Orthorhombic CoNiAg14 from first principles

CoNiAg14 was derived from NiCu7 (I4/mmm; itself made from Cu by substitution) by replacing Cu by Ag, then replacing 50% of the Ni by Co in an ordered pattern.

Method
The geometry is from PBEsol (our DFT code, 420 eV cutoff) under symmetry constraints. Single-point runs followed with the hybrid HSE06 (our DFT code). Values from the machine-learned potential PET-OMat-S follow a separate relaxation.

Computing times, on virtual CPUs of a shared AMD EPYC server
Method | k-points | One run
PBEsol (our DFT code) | 5×6×6 | 1.7 min on 2 CPUs
r2SCAN (VASP) | 5×6×6 | not given
mBEEF (VASP) | 5×6×6 | not given
HSE06 (our DFT code) | 5×6×6 | 2.3 min on 16 CPUs
PET-OMat-S | n/a | under 1 s on 1 CPU
PBEsol+DMFT (w2dynamics) | 6×6×6 | not given
One run is the wall time to compute the 16-atom cell from scratch, at fixed geometry with those k-points, plus any analysis of its bands, orbitals and charges, which differs between methods. DMFT's k-points and times are for primitive cells, which can have fewer atoms, and one run covers its bands and all the iterations of its loop.

HSE06 tends to make a metal's bands too wide and its moments too large, so a GGA is often nearer to measurement. The spins were started parallel, and another order may lie lower.

Structure
The crystal is orthorhombic (Cmmm). Its primitive cell in extended XYZ format, in Å:
16
Lattice="-4.0192 4.0192 0 -4.0155 -4.0155 0 -2.0077 -2.0077 7.8808" pbc="T T T"
Co -2.008 -2.008 0
Ni -2.01 2.01 0
Ag -6.025 -2.006 3.947
Ag -2.008 -2.008 3.938
Ag -4.015 -4.015 3.942
Ag -4.017 0.002 3.934
Ag -6.026 -0.001 1.894
Ag -2.008 0.005 1.894
Ag 0 0 0
Ag -4.017 0.002 0
Ag -8.034 -2.009 5.987
Ag -4.016 -2.003 5.987
Ag -4.015 2.011 1.894
Ag -4.02 -2.007 1.894
Ag -6.022 0.003 5.987
Ag -6.028 -4.015 5.987

Properties
Method | Formation energy (eV/atom) | Spin moment per atom (μB) | Volume per atom (Å³) | Bulk modulus (GPa)
PBEsol | 0.138 | 0.09 | 15.90 | 126
HSE06 | n/a | 0.11 | n/a | n/a
PET-OMat-S | 0.125 | n/a | 16.98 | 96

It has no band gap in PBEsol. It has none in HSE06 either. The hybrid HSE12s in our DFT code has no result, as its electronic state failed the program's own checks. Dynamical mean-field theory (PBEsol+DMFT in w2dynamics; U = 7.3 eV and J = 0.88 eV on Co d; U = 8.5 eV and J = 0.93 eV on Ni d) describes the paramagnet at 600 K. Such results depend on U and J. The paramagnet is a metal whose carriers scatter off the localised d electrons of Co, so no mass enhancement is given. It has unscreened d moments of up to 1.8 μB.

Stability
At 0 K, PET-OMat-S finds no imaginary vibration in a supercell of 64 atoms. In PBEsol it is unstable against its elements.